Computed properties of La6FeCoSn2 (I4mm)

The starting structure is a calculated one from the Alexandria database (agm004984543).

Quantum ESPRESSO relaxed the cell in PBEsol, with GBRV 1.5 ultrasoft PBEsol pseudopotentials, cutoffs of 60 Ry for the orbitals and 480 Ry for the density, and Gaussian smearing of 0.1 eV. That geometry also served for r2SCAN (VASP) and mBEEF (VASP).

Computing times, on virtual CPUs of a shared Intel Xeon server
Method | k-points | One run
PBEsol (Quantum ESPRESSO) | 6×6×6 | 9.4 min on 8 CPUs
r2SCAN (VASP) | 6×6×6 | not given
mBEEF (VASP) | 6×6×6 | not given
One run is the wall time to compute the 10-atom cell from scratch, at fixed geometry with those k-points, plus any analysis of its bands, orbitals and charges, which differs between methods.

A machine-learned potential finds that this structure, once disturbed, distorts and gains at least 6 meV per atom. The properties listed below are for a state with no moment on Co or Fe. mBEEF is a meta-GGA that was fitted to molecules, solids and adsorption together. The density of states is a broadened average over interpolated bands, and can be 20% or more from the value at the Fermi level itself. The k-mesh alone can make changes of about 3% in the density of states, so its trend here is hardly resolved.

{"space_group": "I4mm (No. 107)", "abc_angstrom": [7.336, 7.336, 10.372], "angles": [90, 90, 90], "sites": [["Fe", "2a", 0, 0, 0.7612], ["Co", "2a", 0, 0, 0.2547], ["Sn", "4b", 0, 0.5, 0.0049], ["La", "2a", 0, 0, 0.0022], ["La", "2a", 0, 0, 0.5059], ["La", "8c", 0.2512, 0.2512, 0.2545]]}

The machine-learned potential SevenNet-l3i5 relaxes the crystal into a higher symmetry, or very nearly so.

Property | PBEsol | r2SCAN | mBEEF
Volume per atom (Å³) | 27.91 | n/a | n/a
Density of states at E_F (states/eV per atom) | 0.68 | 0.60 | 0.59

It has no band gap in PBEsol.